Si3SnO6 (R-3m)

This crystal was modelled from Pb3SnO6 (R-3) by replacing Pb by Si.

Our DFT code relaxed the cell in PBEsol, with our DFT code's soft PAW datasets, plane waves to 420 eV, Gaussian smearing of 0.1 eV. That geometry also served for v2-sregTM (VASP). A copy was also relaxed with r2SCAN (our DFT code).

Computing times, on virtual CPUs of a shared AMD EPYC server
Method | k-points | One run
PBEsol (our DFT code) | 7×7×7 | 17 s on 1 CPU
r2SCAN (our DFT code) | 7×7×7 | 18 s on 1 CPU
v2-sregTM (VASP) | 7×7×7 | not given
One run is the wall time to compute the 10-atom cell from scratch, at fixed geometry with those k-points, plus any analysis of its bands, orbitals and charges, which differs between methods.

v2-sregTM is a simplified and regularised form of Tao and Mo's meta-GGA. v2-sregTM typically makes a semiconductor's gap 0.9 eV too narrow. The density of states is a broadened average over interpolated bands, and can be 20% or more from the value at the Fermi level itself.

{"space_group": "R-3m (No. 166, hexagonal axes)", "abc_angstrom": [5.214, 5.214, 14.628], "angles": [90, 90, 120], "sites": [["O", "18h", 0.1727, 0.3454, 0.0638], ["Sn", "3b", 0, 0, 0.5], ["Si", "3a", 0, 0, 0], ["Si", "6c", 0, 0, 0.3117]]}

At 0 K, PBEsol finds no imaginary vibration at the zone centre.

Band gap (eV): PBEsol gives 0.00, r2SCAN gives 0.27, v2-sregTM gives 0.20
Formation energy (eV/atom): PBEsol gives −1.536, r2SCAN gives −1.531
Volume per atom (Å³): PBEsol gives 11.48, r2SCAN gives 11.46
Bulk modulus (GPa): PBEsol gives 106, r2SCAN gives 138
Density of states at E_F (states/eV per atom): PBEsol gives 0.20
Shear modulus (GPa): PBEsol gives 76, r2SCAN gives 83
Debye temperature from elasticity (K): PBEsol gives 612, r2SCAN gives 643
Highest phonon at Γ (cm⁻¹): PBEsol gives 792, r2SCAN gives 834

It has no band gap in PBEsol, and the states at the Fermi level are mainly Si s and O p. Local-orbital PBEsol in the program CP2K has no result, as it relaxes the crystal to another structure. The machine-learned potential MACE-MPA-0 has no result, as it relaxes the crystal to another structure.